Relaxed structures: Mg3Sb2

One point defect at a time was put into Mg3Sb2: Mg vacancy (6-fold site); Li interstitial. The perfect cell has 45 atoms. Its lattice was held, and the atoms relaxed.

A neutral Mg vacancy (6-fold site) in Mg3Sb2 (P-3m1), 45-atom cell, relaxed in PBEsol (VASP):
{"group": "R-3m", "cell": {"a": 13.666, "c": 21.547}, "sites": [["Mg", "6c", 0, 0, 0.3293], ["Mg", "18f", 0, 0.3308, 0], ["Mg", "18h", 0.1072, 0.5536, 0.8764], ["Mg", "18h", 0.1093, 0.2187, 0.8813], ["Mg", "18h", 0.1104, 0.2209, 0.5432], ["Sb", "18h", 0.1056, 0.5528, 0.7409], ["Sb", "18h", 0.1098, 0.2197, 0.4056], ["Sb", "18h", 0.1106, 0.2212, 0.7438]]}

A neutral Li interstitial in Mg3Sb2 (P-3m1), 45-atom cell, relaxed in PBEsol (VASP):
{"group": "R-3m", "cell": {"a": 13.666, "c": 21.547}, "sites": [["Li", "3b", 0, 0, 0.5], ["Mg", "3a", 0, 0, 0], ["Mg", "6c", 0, 0, 0.3317], ["Mg", "18f", 0, 0.3318, 0], ["Mg", "18h", 0.1007, 0.5503, 0.2125], ["Mg", "18h", 0.1102, 0.5551, 0.5427], ["Mg", "18h", 0.1106, 0.2212, 0.2113], ["Sb", "18h", 0.1085, 0.217, 0.0741], ["Sb", "18h", 0.1097, 0.2193, 0.4096], ["Sb", "18h", 0.1103, 0.5551, 0.4065]]}
